Relaxed structures: Hf3ZrS5Se3

In Hf3ZrS5Se3, one Hf atom in 6 (next to 4 S and 2 Se) was replaced by Sc or V. All runs used one cell of 24 atoms, in which the atoms and the lattice relaxed.

Hf3ZrS5Se3 (Cm), relaxed in r2SCAN+D3(BJ)-ATM:
{"group": "Cm", "cell": {"a": 25.079, "b": 3.691, "c": 6.392, "beta": 104.41}, "sites": [["Hf", "2a", 0.0008, 0, 0.0046], ["Hf", "2a", 0.001, 0.5, 0.505], ["Hf", "2a", 0.2483, 0, 0.2474], ["S", "2a", 0.0584, 0.5, 0.2283], ["S", "2a", 0.1889, 0, 0.5164], ["S", "2a", 0.1902, 0.5, 0.0239], ["S", "2a", 0.3065, 0.5, 0.4662], ["S", "2a", 0.4433, 0, 0.7807], ["Se", "2a", 0.0666, 0, 0.7352], ["Se", "2a", 0.3138, 0, 0.9759], ["Se", "2a", 0.4353, 0.5, 0.2754], ["Zr", "2a", 0.2468, 0.5, 0.7412]]}

Sc substituting for Hf (next to 4 S and 2 Se) in Hf3ZrS5Se3 (Cm), 1 in 6, relaxed in r2SCAN+D3(BJ):
24
Lattice="-1.5678 3.6866 6.1945 1.5539 3.688 -6.1989 -12.2703 -1.8207 0.011" pbc="T T T"
Sc -10.706 1.868 -6.156
Se -0.502 3.686 -4.463
S -3.891 3.7 -3.318
Hf -11.481 0.024 -3.056
Hf -11.488 3.712 -3.058
S -6.911 1.853 -2.984
Se -10.186 1.87 -1.641
Zr -5.807 3.698 -1.604
S -1.075 1.87 -1.364
S -1.082 5.502 -1.366
Se -4.501 1.856 -0.15
Se -4.508 5.545 -0.153
Hf -12.266 1.868 0.04
S -7.668 0.007 0.155
S -7.674 3.695 0.152
S -11.181 0.053 1.435
S -11.187 3.687 1.433
Hf -6.572 1.854 1.535
Hf -6.579 5.542 1.532
Se -2.076 3.685 1.713
S -5.452 3.7 2.88
S -8.471 1.851 3.214
Se -11.761 1.869 4.535
Zr -7.37 3.697 4.592

Sc substituting for Hf (next to 4 S and 2 Se) in Hf3ZrS5Se3 (Cm), 1 in 6, relaxed in PBE+D3(BJ):
24
Lattice="-1.548 3.6556 6.1443 1.5351 3.6579 -6.149 -12.0503 -1.8069 0.0283" pbc="T T T"
Sc -10.506 1.852 -6.09
Se -0.538 3.656 -4.44
S -3.769 3.669 -3.275
Hf -11.272 0.023 -3.014
S -6.827 1.837 -2.954
Hf -11.278 3.68 -3.016
Se -9.951 1.853 -1.603
Zr -5.699 3.667 -1.583
S -1.103 1.85 -1.357
S -1.109 5.462 -1.359
Se -4.367 1.839 -0.135
Se -4.373 5.5 -0.138
Hf -12.046 1.851 0.057
S -7.581 3.664 0.149
S -7.576 0.006 0.152
S -10.936 0.047 1.445
S -10.942 3.66 1.443
Hf -6.459 1.838 1.531
Hf -6.465 5.495 1.529
Se -2.094 3.655 1.69
S -5.312 3.668 2.873
S -8.37 1.835 3.195
Se -11.509 1.852 4.529
Zr -7.244 3.665 4.564

Sc substituting for Hf (next to 4 S and 2 Se) in Hf3ZrS5Se3 (Cm), 1 in 6, relaxed in r2SCAN+D3(BJ)-ATM:
24
Lattice="-1.5694 3.6915 6.2026 1.5546 3.6928 -6.2072 -12.3371 -1.8218 -0.0035" pbc="T T T"
Sc -10.773 1.872 -6.179
Se -0.503 3.691 -4.467
S -3.926 3.706 -3.332
Hf -11.548 0.025 -3.074
Hf -11.556 3.718 -3.076
S -6.942 1.856 -2.994
Se -10.253 1.874 -1.658
Zr -5.84 3.704 -1.614
S -1.074 1.872 -1.365
S -1.081 5.509 -1.367
Se -4.534 1.859 -0.158
Se -4.541 5.553 -0.161
Hf -12.334 1.871 0.026
S -7.701 0.008 0.147
S -7.707 3.701 0.145
S -11.25 0.055 1.423
S -11.257 3.693 1.42
Hf -6.606 1.857 1.529
Hf -6.614 5.55 1.526
Se -2.078 3.69 1.716
S -5.488 3.706 2.874
S -8.504 1.854 3.212
Se -11.829 1.873 4.526
Zr -7.404 3.703 4.591

V substituting for Hf (next to 4 S and 2 Se) in Hf3ZrS5Se3 (Cm), 1 in 6, spin-polarized, relaxed in r2SCAN+D3(BJ):
24
Lattice="-1.5595 3.6462 6.1286 1.5595 3.6461 -6.1286 -12.4195 -1.8231 -0.0314" pbc="T T T"
V -10.864 1.823 -6.134
Se -0.447 3.646 -4.507
S -3.937 3.648 -3.284
Hf -11.619 -0.002 -3.061
Hf -11.619 3.648 -3.061
S -6.999 1.825 -2.994
Se -10.321 1.823 -1.643
Zr -5.885 3.646 -1.605
S -1.053 1.76 -1.297
S -1.052 5.533 -1.297
Se -4.558 1.82 -0.166
Se -4.555 5.472 -0.168
Hf -12.403 1.823 0.006
S -7.761 -0.002 0.126
S -7.758 3.648 0.124
S -11.34 -0.069 1.33
S -11.34 3.715 1.33
Hf -6.635 1.823 1.497
Hf -6.628 5.469 1.498
Se -2.07 3.646 1.687
S -5.504 3.644 2.847
S -8.567 1.821 3.136
Se -11.945 1.823 4.549
Zr -7.453 3.646 4.521

V substituting for Hf (next to 4 S and 2 Se) in Hf3ZrS5Se3 (Cm), 1 in 6, spin-polarized, relaxed in PBE+D3(BJ):
24
Lattice="-1.5457 3.6097 6.0703 1.5452 3.6094 -6.0703 -12.1644 -1.8039 0.0054" pbc="T T T"
V -10.622 1.806 -6.039
Se -0.476 3.609 -4.488
S -3.79 3.614 -3.22
Hf -11.373 -0.001 -2.996
S -6.897 1.81 -2.957
Hf -11.373 3.612 -2.996
Se -10.046 1.806 -1.579
Zr -5.76 3.61 -1.57
S -1.084 1.728 -1.29
S -1.084 5.491 -1.29
Se -4.407 1.8 -0.14
Se -4.401 5.421 -0.144
Hf -12.151 1.806 0.04
S -7.653 -0.003 0.135
S -7.647 3.614 0.131
S -11.06 -0.079 1.354
S -11.06 3.691 1.354
Hf -6.504 1.806 1.504
Hf -6.491 5.415 1.507
Se -2.095 3.61 1.658
S -5.347 3.607 2.855
S -8.455 1.801 3.116
Zr -7.323 3.61 4.496
Se -11.665 1.806 4.565

V substituting for Hf (next to 4 S and 2 Se) in Hf3ZrS5Se3 (Cm), 1 in 6, spin-polarized, relaxed in r2SCAN+D3(BJ)-ATM:
24
Lattice="-1.56 3.6509 6.1369 1.56 3.6509 -6.1369 -12.5042 -1.8255 -0.052" pbc="T T T"
V -10.948 1.825 -6.161
Se -0.447 3.651 -4.511
S -3.982 3.653 -3.302
Hf -11.704 -0.002 -3.085
Hf -11.704 3.653 -3.085
S -7.04 1.827 -3.007
Se -10.404 1.825 -1.666
Zr -5.926 3.651 -1.618
S -1.051 1.762 -1.297
S -1.05 5.54 -1.297
Se -4.6 1.823 -0.177
Se -4.597 5.479 -0.179
Hf -12.487 1.825 -0.013
S -7.803 -0.002 0.114
S -7.8 3.652 0.112
S -11.426 -0.069 1.311
S -11.426 3.719 1.311
Hf -6.678 1.826 1.487
Hf -6.673 5.476 1.488
Se -2.071 3.651 1.691
S -5.548 3.649 2.837
S -8.608 1.823 3.131
Se -12.029 1.825 4.534
Zr -7.494 3.651 4.517
